Relaxed structures: In5N4P

A uniaxial stress strained In5N4P along [11-20]. Positive strain is tensile. Indices refer to the conventional cell of the ordered crystal (R3m). The atoms and the rest of the lattice relaxed, so that the only stress is the imposed one.

In5N4P (R3m), relaxed in PBEsol (VASP):
{"group": "R3m", "cell": {"a": 3.621, "c": 45.429}, "sites": [["In", "3a", 0, 0, 0.2084], ["In", "3a", 0, 0, 0.3953], ["In", "3a", 0, 0, 0.6042], ["In", "3a", 0, 0, 0.7908], ["In", "3a", 0, 0, 0.9997], ["N", "3a", 0, 0, 0.3478], ["N", "3a", 0, 0, 0.5561], ["N", "3a", 0, 0, 0.7438], ["N", "3a", 0, 0, 0.9519], ["P", "3a", 0, 0, 0.1521]]}

In5N4P (R3m), -1% uniaxial strain along [11-20], relaxed in r2SCAN (VASP):
{"group": "Cm", "cell": {"a": 6.33, "b": 3.602, "c": 15.347, "beta": 98.31}, "sites": [["In", "2a", 0.1047, 0.5, 0.8122], ["In", "2a", 0.2091, 0, 0.6247], ["In", "2a", 0.292, 0.5, 0.373], ["In", "2a", 0.3953, 0, 0.186], ["In", "2a", 0.4999, 0.5, 0.9989], ["N", "2a", 0.0559, 0.5, 0.6683], ["N", "2a", 0.2429, 0.5, 0.2317], ["N", "2a", 0.3471, 0, 0.0437], ["N", "2a", 0.4515, 0.5, 0.8557], ["P", "2a", 0.1515, 0, 0.4559]]}

In5N4P (R3m), -1% uniaxial strain along [11-20], relaxed in PBEsol (VASP):
{"group": "Cm", "cell": {"a": 6.298, "b": 3.584, "c": 15.329, "beta": 98.27}, "sites": [["In", "2a", 0, 0, 0.0012], ["In", "2a", 0.1046, 0.5, 0.8144], ["In", "2a", 0.2082, 0, 0.6278], ["In", "2a", 0.2909, 0.5, 0.3749], ["In", "2a", 0.3953, 0, 0.1876], ["N", "2a", 0.0486, 0, 0.1442], ["N", "2a", 0.1529, 0.5, 0.9564], ["N", "2a", 0.2571, 0, 0.7685], ["N", "2a", 0.4442, 0, 0.3315], ["P", "2a", 0.3481, 0.5, 0.5435]]}

In5N4P (R3m), +1% uniaxial strain along [11-20], relaxed in r2SCAN (VASP):
{"group": "Cm", "cell": {"a": 6.272, "b": 3.675, "c": 15.262, "beta": 97.44}, "sites": [["In", "2a", 0.0006, 0, 0.0008], ["In", "2a", 0.1045, 0.5, 0.8137], ["In", "2a", 0.2101, 0, 0.6267], ["In", "2a", 0.2925, 0.5, 0.3751], ["In", "2a", 0.3965, 0, 0.1875], ["N", "2a", 0.0477, 0, 0.1445], ["N", "2a", 0.1514, 0.5, 0.9566], ["N", "2a", 0.2551, 0, 0.7686], ["N", "2a", 0.4439, 0, 0.332], ["P", "2a", 0.3477, 0.5, 0.5445]]}

In5N4P (R3m), +1% uniaxial strain along [11-20], relaxed in PBEsol (VASP):
{"group": "Cm", "cell": {"a": 6.244, "b": 3.657, "c": 15.242, "beta": 97.44}, "sites": [["In", "2a", 0.0006, 0, 0.0009], ["In", "2a", 0.1046, 0.5, 0.8141], ["In", "2a", 0.2101, 0, 0.6275], ["In", "2a", 0.2924, 0.5, 0.3745], ["In", "2a", 0.3966, 0, 0.1873], ["N", "2a", 0.0478, 0, 0.1445], ["N", "2a", 0.1515, 0.5, 0.9567], ["N", "2a", 0.2551, 0, 0.7689], ["N", "2a", 0.4437, 0, 0.3318], ["P", "2a", 0.3475, 0.5, 0.5439]]}

In5N4P (R3m), +2% uniaxial strain along [11-20], relaxed in r2SCAN (VASP):
{"group": "Cm", "cell": {"a": 6.243, "b": 3.711, "c": 15.216, "beta": 96.97}, "sites": [["In", "2a", 0.0007, 0, 0.0007], ["In", "2a", 0.1044, 0.5, 0.8135], ["In", "2a", 0.2112, 0, 0.6264], ["In", "2a", 0.2933, 0.5, 0.375], ["In", "2a", 0.3971, 0, 0.1874], ["N", "2a", 0.0473, 0, 0.1447], ["N", "2a", 0.1507, 0.5, 0.9567], ["N", "2a", 0.2541, 0, 0.7687], ["N", "2a", 0.4437, 0, 0.3321], ["P", "2a", 0.3474, 0.5, 0.5447]]}

In5N4P (R3m), +2% uniaxial strain along [11-20], relaxed in PBEsol (VASP):
{"group": "Cm", "cell": {"a": 6.217, "b": 3.693, "c": 15.195, "beta": 97.0}, "sites": [["In", "2a", 0.0009, 0, 0.0007], ["In", "2a", 0.1045, 0.5, 0.8139], ["In", "2a", 0.211, 0, 0.6272], ["In", "2a", 0.2933, 0.5, 0.3745], ["In", "2a", 0.3971, 0, 0.1872], ["N", "2a", 0.0474, 0, 0.1446], ["N", "2a", 0.1508, 0.5, 0.9569], ["N", "2a", 0.2541, 0, 0.769], ["N", "2a", 0.4437, 0, 0.3319], ["P", "2a", 0.3472, 0.5, 0.5441]]}

In5N4P (R3m), +2% uniaxial strain along [11-20], other dimensions held, relaxed in r2SCAN (VASP):
{"group": "Cm", "cell": {"a": 6.302, "b": 3.711, "c": 15.307, "beta": 97.89}, "sites": [["In", "2a", 0.0009, 0, 0.0007], ["In", "2a", 0.104, 0.5, 0.8135], ["In", "2a", 0.2087, 0, 0.6264], ["In", "2a", 0.2954, 0.5, 0.375], ["In", "2a", 0.3979, 0, 0.1874], ["N", "2a", 0.0482, 0, 0.1446], ["N", "2a", 0.1509, 0.5, 0.9567], ["N", "2a", 0.2537, 0, 0.7686], ["N", "2a", 0.4457, 0, 0.3321], ["P", "2a", 0.3445, 0.5, 0.5451]]}

In5N4P (R3m), +2% uniaxial strain along [11-20], other dimensions held, relaxed in PBEsol (VASP):
{"group": "Cm", "cell": {"a": 6.271, "b": 3.693, "c": 15.287, "beta": 97.86}, "sites": [["In", "2a", 0.0011, 0, 0.0007], ["In", "2a", 0.1042, 0.5, 0.8139], ["In", "2a", 0.2087, 0, 0.6273], ["In", "2a", 0.2952, 0.5, 0.3744], ["In", "2a", 0.3979, 0, 0.1872], ["N", "2a", 0.0482, 0, 0.1445], ["N", "2a", 0.1511, 0.5, 0.9568], ["N", "2a", 0.2539, 0, 0.7689], ["N", "2a", 0.4454, 0, 0.3318], ["P", "2a", 0.3443, 0.5, 0.5444]]}
